Relaxed structures: Ta2Nb3C5

In Ta2Nb3C5, every Nb atom was replaced by V, Zr or Mo. Each began in the structure of Ta2Nb3C5, and the atoms and the lattice relaxed within its symmetry.

Ta2V3C5 (P-6m2), held on the lattice of Ta2Nb3C5, spin-polarized, relaxed in PBEsol (Quantum ESPRESSO):
{"group": "P-6m2", "cell": {"a": 3.025, "c": 14.285}, "sites": [["C", "1d", "1/3", "2/3", 0.5], ["C", "2h", "1/3", "2/3", 0.0958], ["C", "2h", "1/3", "2/3", 0.308], ["Ta", "2i", "2/3", "1/3", 0.2018], ["V", "1e", "2/3", "1/3", 0], ["V", "2i", "2/3", "1/3", 0.4034]]}
